Trigonal Ni2PF from first principles

Ni2PF was modelled from Co2NF (R3m; itself made from ZnO by substitution) by replacing N by P, then replacing Co by Ni.

How was it computed?
rev-vdW-DF2: plane-wave DFT (VASP), gave the structure

Computing times, on virtual CPUs of a shared server
Method | k-points | One run
rev-vdW-DF2 (VASP) | 14×14×14 | 2.1 min on 8 CPUs
r2SCAN+rVV10 (VASP) | 14×14×14 | 12 min on 2 CPUs
One run is the wall time to compute the 4-atom cell from scratch, at fixed geometry with those k-points, plus any analysis of its bands, orbitals and charges, which differs between methods.

A machine-learned potential finds that this structure, once disturbed, distorts and gains at least 127 meV per atom. The density of states is a broadened average over interpolated bands, and can be 20% or more from the value at the Fermi level itself. The properties listed below are for a state with no moment on Ni. The formation energy's elemental references include orthorhombic P. The Fermi velocity is from interpolated bands, which at times puts it 10 to 20% too low.

Where are the atoms?
The crystal is trigonal (R3m). Its primitive cell in extended XYZ format, in Å:
4
Lattice="-2.867 0 0 1.4335 -2.4829 0 1.4335 0.8276 6.9003" pbc="T T T"
P 0 0 2.343
F 1.434 -0.828 5.69
Ni 0 0 0.298
Ni 1.434 -0.828 3.744

What does the calculation predict?
Formation energy (eV/atom): rev-vdW-DF2 gives −0.605
Volume per atom (Å³): rev-vdW-DF2 gives 12.28
Density of states at E_F (states/eV per atom): rev-vdW-DF2 gives 0.64
Mean Fermi velocity (10⁵ m/s): rev-vdW-DF2 gives 1.7

It has no band gap in rev-vdW-DF2, and the states at the Fermi level are mainly Ni d. Local-orbital vdW-DF2 in the program SIESTA disagrees on the volume per atom, giving 14.32 Å³.